Computed properties of InFeO3 (R-3)

InFeO3 was derived from GaFeO3 (R-3; itself made from Fe2O3 by substitution) by replacing Ga by In.

Quantum ESPRESSO relaxed the cell in PBE, with GBRV 1.5 ultrasoft PBE pseudopotentials, cutoffs of 50 Ry for the orbitals and 400 Ry for the density, and Gaussian smearing of 0.02 eV. That geometry also served for revTPSS (VASP) and WC (GPAW). A copy was also relaxed with the machine-learned potential SevenNet-0.

Computing times, on virtual CPUs of a shared server
Method | k-points | One run
PBE (Quantum ESPRESSO) | 7×7×7 | 2.4 min on 8 CPUs
WC (GPAW) | 7×7×7 | not given
revTPSS (VASP) | 7×7×7 | not given
SevenNet-0 | n/a | under 1 s on 1 CPU
One run is the wall time to compute the 10-atom cell from scratch, at fixed geometry with those k-points, plus any analysis of its bands, orbitals and charges, which differs between methods.

In PBE, the valence edge lies off the points of symmetry and was only roughly located, which at times puts the hole mass 10% or more off. Bulk InFeO3 was computed with one antiparallel order, which can lower its symmetry. At its relaxed geometry under PBE, the parallel order ends about 95 meV per magnetic atom higher, and no other order was tried.

Property | Method and value
Band gap (eV) | PBE gives 0.89, revTPSS gives 1.07, WC gives 0.75
Formation energy (eV/atom) | PBE gives −1.350
Volume per atom (Å³) | PBE gives 11.74, SevenNet-0 gives 11.94
Bulk modulus (GPa) | SevenNet-0 gives 168
Harmonic-mean hole mass (m_e) | PBE gives 1.93

In PBE the gap is indirect; the valence edge is mainly O p and Fe d; the conduction edge is mainly Fe d. In VASP, PBE gives a band gap of 0.76 eV.

At 0 K, SevenNet-0 finds no imaginary vibration in a supercell of 80 atoms.

The crystal is trigonal (R-3). Its primitive cell in extended XYZ format, in Å:
10
Lattice="2.6701 1.5416 4.7549 -2.6701 1.5416 4.7549 0 -3.0832 4.7549" pbc="T T T"
O 1.951 0.101 8.264
O -0.888 -1.74 8.264
O 1.063 -1.639 6
O 0.888 1.74 6
O -1.951 -0.101 6
O -1.063 1.639 8.264
Fe 0 0 2.054
Fe 0 0 12.211
In 0 0 5.13
In 0 0 9.134

In has 6 O at 2.14 to 2.28 Å; Fe has 6 O at 1.97 to 2.17 Å.